Monoclinic Mg3ZnCd2O6 from first principles

This crystal was built from MgZnO2 (Pm; itself made from ZnO by substitution) by replacing 66.7% of the Zn by Cd in an ordered pattern.

Structure relaxed by r2SCAN in the program VASP. Also run on that structure: the hybrid PBE0 (VASP). Relaxed separately: PBEsol (Quantum ESPRESSO).

Computing times, on virtual CPUs of a shared Intel Xeon server
Method | k-points | One run
r2SCAN (VASP) | 4×7×3 | not given
r2SCAN (GPAW) | 4×7×3 | 6.4 min on 4 CPUs
PBEsol (Quantum ESPRESSO) | 4×7×3 | not given
PBE0 (VASP) | 3×4×2 | not given
One run is the wall time to compute the 12-atom cell from scratch, at fixed geometry with those k-points, plus any analysis of its bands, orbitals and charges, which differs between methods.

Band gap (eV): r2SCAN gives 1.37, PBE0 gives 3.14, PBEsol gives 0.87
Formation energy (eV/atom): r2SCAN gives −2.089, PBEsol gives −1.881
Volume per atom (Å³): r2SCAN gives 13.24, PBEsol gives 13.21
Harmonic-mean electron mass (m_e): r2SCAN gives 0.258

In r2SCAN the gap is direct; the valence edge is mainly O p; the conduction edge is mainly O s and Cd s.

At 0 K, the machine-learned potential MACE-MPA-0 finds no imaginary vibration in a supercell of 24 atoms.

The crystal is monoclinic (Pm). Its primitive cell in extended XYZ format, in Å:
12
Lattice="0.0068 0 -5.8049 0 3.3241 0 8.2333 0 -0.0355" pbc="T T T"
O 7.683 1.662 -4.885
O 7.585 0 -1.997
O 5.005 1.662 -1.112
O 1.965 0 -5.715
O 4.62 0 -3.674
O 1.944 1.662 -3.035
Mg 8.233 0 -0.056
Mg 8.225 1.662 -2.96
Mg 5.585 0 -1.96
Cd 2.817 1.662 -1.035
Cd 5.488 1.662 -4.794
Zn 2.639 0 -3.87

Mg has 4 O at 1.95 to 2.05 Å; Zn has 4 O at 1.96 to 1.99 Å; Cd has 4 O at 2.18 to 2.20 Å.